Relaxed structures: TaNb3S8

One point defect at a time was put into TaNb3S8: S vacancy (site 1 of 4); Nb vacancy (site 3 of 3). The perfect cell has 24 atoms. Its lattice was held, and the atoms relaxed.

A neutral S vacancy (site 1 of 4) in TaNb3S8 (P2/m), 24-atom cell, relaxed in PBE+D3(BJ) (VASP):
23
Lattice="-5.7541 3.325 -0.0005 -5.7541 -3.325 -0.0005 3.8128 0 11.8803" pbc="T T T"
Ta -0.005 0 0.028
S -3.849 0 1.544
S -6.714 -1.654 1.552
S -9.594 0 1.555
S -6.714 1.654 1.552
S -2.887 -1.657 4.34
S -5.754 0 4.341
S -2.887 1.657 4.34
Nb -3.843 0 5.925
Nb -6.867 -1.407 6.013
Nb -9.302 0 6.011
Nb -6.867 1.407 6.013
S -4.823 -1.701 7.377
S -1.879 0 7.375
S -4.823 1.701 7.377
S -7.679 0 7.745
S -0.998 -1.667 10.34
S -3.856 0 10.318
S 1.902 0 10.337
S -0.998 1.667 10.34
Nb 0.93 -1.663 11.874
Ta -1.946 0 11.873
Nb 0.93 1.663 11.874

A neutral Nb vacancy (site 3 of 3) in TaNb3S8 (P2/m), 24-atom cell, relaxed in PBE+D3(BJ) (VASP):
23
Lattice="-5.7541 3.325 -0.0005 -5.7541 -3.325 -0.0005 3.8128 0 11.8803" pbc="T T T"
Ta -11.384 0.047 0.041
Nb -2.892 1.452 0.015
S -6.725 -1.67 1.546
S -9.595 0.016 1.488
S -3.843 -0.023 1.497
S -6.741 1.637 1.474
S -2.904 -1.641 4.403
S -5.78 0.024 4.402
S -0.025 0.019 4.403
S -2.907 1.683 4.402
Nb -3.863 -3.303 5.954
Nb -6.74 -1.64 5.955
Nb -0.986 -1.643 5.955
Nb -3.862 0.022 5.956
S -4.819 -1.642 7.508
S -7.699 0.024 7.508
S -1.946 0.019 7.508
S -4.821 1.684 7.507
S -0.984 -1.688 10.437
S -3.884 0.016 10.421
S 1.871 -0.023 10.414
S -1 1.655 10.365
Ta -2.096 0.047 11.868
